Relaxed structures: In5AlP6

One point defect at a time was put into In5AlP6: In vacancy (site 2 of 3); P interstitial. The perfect cell has 36 atoms. Its lattice was held, and the atoms relaxed.

In5AlP6 (C2), relaxed in r2SCAN:
{"group": "C2", "cell": {"a": 13.03, "b": 5.831, "c": 8.247, "beta": 108.4}, "sites": [["Al", "2a", 0, 0.6659, 0], ["In", "2b", 0, 0.6669, 0.5], ["In", "4c", 0.1642, 0.1671, 0.3275], ["In", "4c", 0.1665, 0.1665, 0.8377], ["P", "4c", 0.0015, 0.4305, 0.7632], ["P", "4c", 0.1582, 0.8997, 0.0785], ["P", "4c", 0.167, 0.9198, 0.5839]]}

In5AlP6 (started in C2), relaxed in PBEsol (doubtful: it relaxed to a cell whose proportions differ from the given one's by over 8%):
36
Lattice="3.8938 -2.9029 7.7918 -2.594 5.8058 7.7909 -6.4878 -8.7087 -0.001" pbc="T T T"
In -5.206 -7.738 2.552
P -3.247 -6.271 3.242
In -1.297 -1.934 3.895
P -5.834 -3.369 4.548
P 0.653 -0.466 4.549
In -3.876 -10.641 5.238
In -3.876 -4.836 5.239
In -3.876 0.97 5.239
P -1.959 -3.309 5.941
P -1.959 2.497 5.941
In -0.013 -4.839 6.526
In -6.501 -1.937 6.525
In -0.013 0.966 6.526
P -4.447 -6.386 7.177
P 2.041 -3.483 7.178
P -4.447 -0.58 7.177
Al -2.594 -7.746 7.791
Al -2.594 -1.94 7.791
Al -2.594 3.866 7.791
P -0.741 -6.385 8.405
P -7.229 -3.482 8.404
P -0.741 -0.579 8.405
In -5.175 -4.839 9.056
In 1.313 -1.936 9.057
In -5.175 0.967 9.056
P -3.229 -9.115 9.64
P -3.229 -3.309 9.64
P -3.229 2.496 9.64
In -1.312 -4.835 10.344
In -1.312 0.971 10.344
P -5.841 -6.271 11.033
P 0.646 -3.368 11.034
In -3.891 -7.74 11.686
In -3.891 -1.934 11.686
P -1.941 -0.466 12.34
P -4.553 -3.309 13.732

In5AlP6 (C2), relaxed in r2SCAN+D4:
{"group": "C2", "cell": {"a": 12.988, "b": 5.813, "c": 8.22, "beta": 108.4}, "sites": [["Al", "2a", 0, 0.6659, 0], ["In", "2b", 0, 0.6667, 0.5], ["In", "4c", 0.1642, 0.1671, 0.3275], ["In", "4c", 0.1665, 0.1666, 0.8378], ["P", "4c", 0.0015, 0.4305, 0.7632], ["P", "4c", 0.1582, 0.8997, 0.0785], ["P", "4c", 0.167, 0.9199, 0.5839]]}

A neutral In vacancy (site 2 of 3) in In5AlP6 (C2), 36-atom cell, relaxed in r2SCAN:
35
Lattice="3.9107 -2.9157 7.8259 -2.6045 5.8315 7.8246 -6.5152 -8.7472 -0.0013" pbc="T T T"
In -5.223 -7.814 2.554
P -3.274 -6.321 3.311
In -1.304 -1.94 3.92
P -5.858 -3.396 4.581
P 0.653 -0.448 4.609
In -3.885 0.978 5.258
In -3.926 -4.907 5.37
P -1.968 2.546 5.939
P -1.973 -3.333 5.972
In -0.012 -4.882 6.547
In -6.518 -2.025 6.633
In 0.04 1.056 6.598
P 2.072 -3.493 7.163
P -4.467 -0.588 7.217
P -4.486 -6.323 7.43
Al -2.635 -7.768 7.819
Al -2.623 -1.982 7.843
Al -2.574 3.902 7.835
P -0.743 -6.43 8.447
P -0.761 -0.573 8.434
P -7.187 -3.599 8.529
In 1.317 -1.938 9.061
In -5.207 0.946 9.131
P -3.308 -3.399 9.633
P -3.239 -9.16 9.678
P -3.254 2.511 9.678
In -1.36 -4.851 10.379
In -1.271 1.028 10.37
P -5.832 -6.138 10.833
P 0.645 -3.383 11.064
In -3.962 -7.693 11.67
In -3.898 -2.012 11.681
P -1.94 -0.462 12.358
In -6.464 -4.872 12.98
P -4.562 -3.339 13.804

A neutral In vacancy (site 2 of 3) in In5AlP6 (C2), 36-atom cell, relaxed in PBEsol (doubtful: it relaxed to a cell whose proportions differ from the given one's by over 8%):
35
Lattice="3.8938 -2.9029 7.7918 -2.594 5.8058 7.7909 -6.4878 -8.7087 -0.001" pbc="T T T"
In -5.196 -7.795 2.53
P -3.264 -6.304 3.315
In -1.302 -1.93 3.908
P -5.835 -3.38 4.568
P 0.653 -0.445 4.592
In -3.868 0.973 5.239
In -3.922 -4.902 5.371
P -1.969 -3.326 5.95
P -1.957 2.543 5.898
In -0.005 -4.864 6.518
In -6.501 -2.028 6.625
In 0.051 1.063 6.57
P 2.074 -3.472 7.113
P -4.455 -0.588 7.192
P -4.507 -6.239 7.482
Al -2.647 -7.716 7.774
Al -2.624 -1.994 7.835
Al -2.545 3.892 7.807
P -0.742 -6.399 8.415
P -0.762 -0.564 8.396
P -7.085 -3.642 8.527
In 1.311 -1.927 9.009
In -5.189 0.937 9.106
P -3.223 -9.122 9.632
P -3.374 -3.452 9.58
P -3.241 2.498 9.642
In -1.37 -4.817 10.336
In -1.238 1.046 10.328
P -5.774 -6.041 10.69
P 0.636 -3.365 11.011
In -3.957 -7.642 11.601
In -3.869 -2.017 11.62
P -1.926 -0.457 12.292
In -6.423 -4.86 12.888
P -4.542 -3.328 13.742

A neutral In vacancy (site 2 of 3) in In5AlP6 (C2), 36-atom cell, relaxed in r2SCAN+D4:
35
Lattice="3.8981 -2.9064 7.8007 -2.596 5.8127 7.7994 -6.4942 -8.7191 -0.0014" pbc="T T T"
In -5.204 -7.794 2.542
P -3.265 -6.302 3.308
In -1.302 -1.933 3.908
P -5.84 -3.385 4.569
P 0.65 -0.445 4.597
In -3.873 0.975 5.241
In -3.917 -4.895 5.364
P -1.961 2.542 5.916
P -1.967 -3.324 5.954
In -0.009 -4.866 6.526
In -6.5 -2.021 6.619
In 0.041 1.057 6.579
P 2.071 -3.481 7.133
P -4.454 -0.586 7.195
P -4.48 -6.29 7.433
Al -2.631 -7.739 7.792
Al -2.62 -1.981 7.821
Al -2.559 3.891 7.811
P -0.741 -6.41 8.42
P -0.762 -0.572 8.406
P -7.142 -3.605 8.512
In 1.312 -1.932 9.026
In -5.19 0.942 9.107
P -3.227 -9.132 9.645
P -3.319 -3.405 9.597
P -3.243 2.504 9.647
In -1.361 -4.835 10.345
In -1.26 1.031 10.335
P -5.802 -6.101 10.771
P 0.64 -3.371 11.026
In -3.951 -7.665 11.626
In -3.884 -2.01 11.64
P -1.932 -0.459 12.313
In -6.439 -4.857 12.927
P -4.546 -3.328 13.76

A neutral P interstitial in In5AlP6 (C2), 36-atom cell, spin-polarized, relaxed in r2SCAN:
37
Lattice="3.9107 -2.9157 7.8259 -2.6045 5.8315 7.8246 -6.5152 -8.7472 -0.0013" pbc="T T T"
In -5.228 -7.774 2.519
P -3.273 -6.318 3.248
P -3.19 -0.543 3.231
In -1.239 -2.047 3.891
P 0.651 -0.476 4.499
P -5.844 -3.41 4.647
In 2.542 -1.991 5.214
In -3.841 -4.864 5.265
In -3.667 0.828 5.294
P -1.892 2.516 5.939
P -1.98 -3.295 6.04
In 0.07 0.969 6.486
In -6.511 -1.927 6.582
In -0.112 -4.871 6.791
P 2.01 -3.522 7.146
P -4.418 -6.412 7.208
P -4.421 -0.623 7.268
Al -2.6 3.951 7.714
Al -2.611 -7.806 7.853
Al -2.588 -1.935 7.895
P -0.667 -0.604 8.347
P -7.241 -3.505 8.422
P -0.791 -6.475 8.618
In -5.12 -4.798 9.05
In 1.349 -1.989 9.078
In -5.134 0.977 9.109
P -3.225 2.62 9.512
P -3.253 -9.181 9.674
P -3.177 -3.3 9.747
In -1.131 1.196 10.04
In -1.323 -4.876 10.512
P -5.747 -6.233 11.032
In -3.86 -7.78 11.71
In -4.063 -2.096 11.811
P -2.676 0.504 11.81
P -2.049 -1.072 13.088
P -4.672 -3.441 13.874

A neutral P interstitial in In5AlP6 (C2), 36-atom cell, spin-polarized, relaxed in PBEsol (doubtful: it relaxed to a cell whose proportions differ from the given one's by over 8%):
37
Lattice="3.8938 -2.9029 7.7918 -2.594 5.8058 7.7909 -6.4878 -8.7087 -0.001" pbc="T T T"
In -5.205 -7.733 2.508
P -3.255 -6.282 3.225
P -3.171 -0.543 3.212
In -1.228 -2.038 3.875
P 0.648 -0.467 4.48
P -5.815 -3.396 4.629
In -3.82 -4.843 5.239
In 2.528 -1.979 5.188
In -3.649 0.836 5.256
P -1.877 2.505 5.913
P -1.972 -3.276 6.006
In 0.07 0.964 6.467
In -6.484 -1.914 6.552
In -0.109 -4.835 6.756
P 2.005 -3.504 7.113
P -4.401 -6.379 7.173
P -4.408 -0.609 7.224
Al -2.584 3.931 7.686
Al -2.593 -7.766 7.81
Al -2.583 -1.921 7.859
P -0.663 -0.601 8.32
P -7.205 -3.485 8.389
P -0.778 -6.438 8.577
In -5.103 -4.783 9.014
In 1.347 -1.98 9.035
In -5.109 0.979 9.06
P -3.204 2.596 9.485
P -3.24 -9.138 9.629
P -3.163 -3.296 9.7
In -1.136 1.166 10.032
In -1.314 -4.855 10.468
P -5.727 -6.213 10.989
In -3.838 -7.746 11.658
In -4.047 -2.088 11.742
P -2.725 0.49 11.778
P -2.058 -1.096 13.068
P -4.651 -3.427 13.801

A neutral P interstitial in In5AlP6 (C2), 36-atom cell, spin-polarized, relaxed in r2SCAN+D4:
37
Lattice="3.8981 -2.9064 7.8007 -2.596 5.8127 7.7994 -6.4942 -8.7191 -0.0014" pbc="T T T"
In -5.212 -7.749 2.509
P -3.264 -6.297 3.236
P -3.179 -0.543 3.219
In -1.235 -2.046 3.879
P 0.647 -0.474 4.483
P -5.826 -3.399 4.635
In -3.828 -4.848 5.248
In 2.531 -1.985 5.196
In -3.651 0.825 5.274
P -1.885 2.509 5.92
P -1.974 -3.283 6.023
In 0.071 0.966 6.465
In -6.491 -1.917 6.562
In -0.114 -4.856 6.77
P 2.002 -3.512 7.121
P -4.402 -6.391 7.185
P -4.407 -0.619 7.245
Al -2.592 3.94 7.687
Al -2.602 -7.781 7.827
Al -2.58 -1.927 7.871
P -0.664 -0.604 8.32
P -7.217 -3.493 8.394
P -0.789 -6.455 8.593
In -5.102 -4.78 9.02
In 1.345 -1.984 9.047
In -5.117 0.976 9.079
P -3.214 2.612 9.48
P -3.244 -9.152 9.642
P -3.165 -3.288 9.717
In -1.125 1.192 10.007
In -1.319 -4.86 10.48
P -5.726 -6.211 10.996
In -3.847 -7.756 11.671
In -4.051 -2.089 11.773
P -2.669 0.502 11.774
P -2.041 -1.073 13.051
P -4.66 -3.431 13.829
